Relaxed structures: SnO

In strained SnO, one Sn atom in 16 was replaced by Al, Cu or Ga. All runs used one cell of 32 atoms, in which the atoms and the lattice normal to the strained plane relaxed.

Al substituting for Sn in SnO (P4/nmm), under -0.75% of biaxial strain in the (001) plane, 1 in 16, relaxed in PBE+D3(BJ):
{"group": "I4mm", "cell": {"a": 10.771, "c": 9.378}, "sites": [["Al", "2a", 0, 0, 0.8516], ["O", "8c", 0.1191, 0.1191, 0.8764], ["O", "8c", 0.1246, 0.1246, 0.3628], ["O", "16e", 0.1256, 0.374, 0.3738], ["Sn", "2a", 0, 0, 0.237], ["Sn", "4b", 0, 0.5, 0.2477], ["Sn", "8c", 0.247, 0.247, 0.7449], ["Sn", "8d", 0, 0.2442, 0.4944], ["Sn", "8d", 0, 0.2584, 0.003]]}

Cu substituting for Sn in SnO (P4/nmm), under -0.75% of biaxial strain in the (001) plane, 1 in 16, spin-polarized, relaxed in PBE+D3(BJ):
{"group": "I4mm", "cell": {"a": 10.771, "c": 9.545}, "sites": [["Cu", "2a", 0, 0, 0.8341], ["O", "8c", 0.1251, 0.1251, 0.3692], ["O", "8c", 0.1266, 0.1266, 0.877], ["O", "16e", 0.1243, 0.3749, 0.3723], ["Sn", "2a", 0, 0, 0.2474], ["Sn", "4b", 0, 0.5, 0.2498], ["Sn", "8c", 0.2474, 0.2474, 0.7496], ["Sn", "8d", 0, 0.2489, 0.4929], ["Sn", "8d", 0, 0.2523, 0.9964]]}

Ga substituting for Sn in SnO (P4/nmm), under -0.75% of biaxial strain in the (001) plane, 1 in 16, relaxed in PBE+D3(BJ):
{"group": "I4mm", "cell": {"a": 10.771, "c": 9.438}, "sites": [["Ga", "2a", 0, 0, 0.7597], ["O", "8c", 0.1237, 0.1237, 0.8729], ["O", "8c", 0.1252, 0.1252, 0.374], ["O", "16e", 0.1253, 0.3747, 0.8756], ["Sn", "2a", 0, 0, 0.2509], ["Sn", "4b", 0, 0.5, 0.2531], ["Sn", "8c", 0.248, 0.248, 0.752], ["Sn", "8d", 0, 0.2468, 0.9958], ["Sn", "8d", 0, 0.2471, 0.5]]}
